Relaxed structures: BSb

A second layer was laid on a sheet of BSb, in different stackings. The atoms and the in-plane lattice relaxed, and the threefold axis kept the layers from sliding.

A sheet of BSb, relaxed in rev-vdW-DF2 (Quantum ESPRESSO):
2
Lattice="3.7207 0 0 -1.8604 3.2222 0 0 0 13" pbc="T T F"
B 0 0 6.5
Sb 1.86 1.074 6.5

A sheet of BSb, two layers, parallel, Sb over B, relaxed in rev-vdW-DF2 (Quantum ESPRESSO):
4
Lattice="3.7017 0 0 -1.8509 3.2058 0 0 0 16.4" pbc="T T F"
Sb 1.851 1.069 6.305
B 0 0 6.99
Sb 0 0 9.534
B 0 2.137 9.971

A sheet of BSb, two layers, parallel, Sb over Sb, relaxed in rev-vdW-DF2 (Quantum ESPRESSO):
4
Lattice="3.7191 0 0 -1.8596 3.2209 0 0 0 16.4" pbc="T T F"
B 0 0 5.877
Sb 1.86 1.074 5.99
Sb 1.86 1.074 10.41
B 0 0 10.523

A sheet of BSb, two layers, turned 180°, Sb over Sb, relaxed in rev-vdW-DF2 (Quantum ESPRESSO) (doubtful):
4
Lattice="3.7161 0 0 -1.8581 3.2183 0 0 0 16.4" pbc="T T F"
B 0 0 6.14
Sb 1.858 1.073 6.312
Sb 1.858 1.073 10.088
B 0 2.146 10.26

A sheet of BSb, two layers, turned 180°, Sb over a hollow, relaxed in rev-vdW-DF2 (Quantum ESPRESSO):
4
Lattice="3.668 0 0 -1.834 3.1766 0 0 0 16.4" pbc="T T F"
Sb 1.834 1.059 6.479
B 0 0 7.313
B 0 0 9.087
Sb 0 2.118 9.921
